Crystal record: IrCu2 (P-3m1)

IrCu2 was modelled from PtCu2 (P-3m1; itself made from Cu by substitution) by replacing Pt by Ir.

PBE: plane-wave DFT (VASP), gave the structure
PET-OMat-S: machine-learned potential, relaxed for itself
WC: plane-wave DFT with the Wu-Cohen GGA (GPAW), relaxed for itself

Computing times, on virtual CPUs of a shared server
Method | k-points | One run
PBE (VASP) | 16×16×6 | not given
WC (GPAW) | 16×16×6 | 82 s on 2 CPUs
r2SCAN (VASP) | 16×16×6 | not given
PET-OMat-S | n/a | under 1 s on 1 CPU
One run is the wall time to compute the 3-atom cell from scratch, at fixed geometry with those k-points, plus any analysis of its bands, orbitals and charges, which differs between methods.

The density of states is a broadened average over interpolated bands, and can be 20% or more from the value at the Fermi level itself. The Fermi velocity is from interpolated bands, which at times puts it 10 to 20% too low.

data_IrCu2
_symmetry_space_group_name_H-M 'P-3m1'
_symmetry_Int_Tables_number 164
_cell_length_a 2.663
_cell_length_b 2.663
_cell_length_c 6.387
_cell_angle_alpha 90
_cell_angle_beta 90
_cell_angle_gamma 120
loop_
_atom_site_label
_atom_site_fract_x
_atom_site_fract_y
_atom_site_fract_z
Cu1 0.6667 0.3333 0.3411
Ir1 0 0 0

Formation energy (eV/atom): PBE gives 0.059, PET-OMat-S gives 0.059, WC gives 0.074
Volume per atom (Å³): PBE gives 13.08, PET-OMat-S gives 12.99, WC gives 12.62
Bulk modulus (GPa): PET-OMat-S gives 202
Density of states at E_F (states/eV per atom): PBE gives 0.73, WC gives 0.70
Highest phonon at Γ (cm⁻¹): PBE gives 238, PET-OMat-S gives 239
Mean Fermi velocity (10⁵ m/s): PBE gives 4.1, WC gives 4.2

It has no band gap in PBE, and the states at the Fermi level are mainly Ir d and Cu d.

At 0 K, PBE finds no imaginary vibration at the zone centre. In PBE it is unstable against its elements.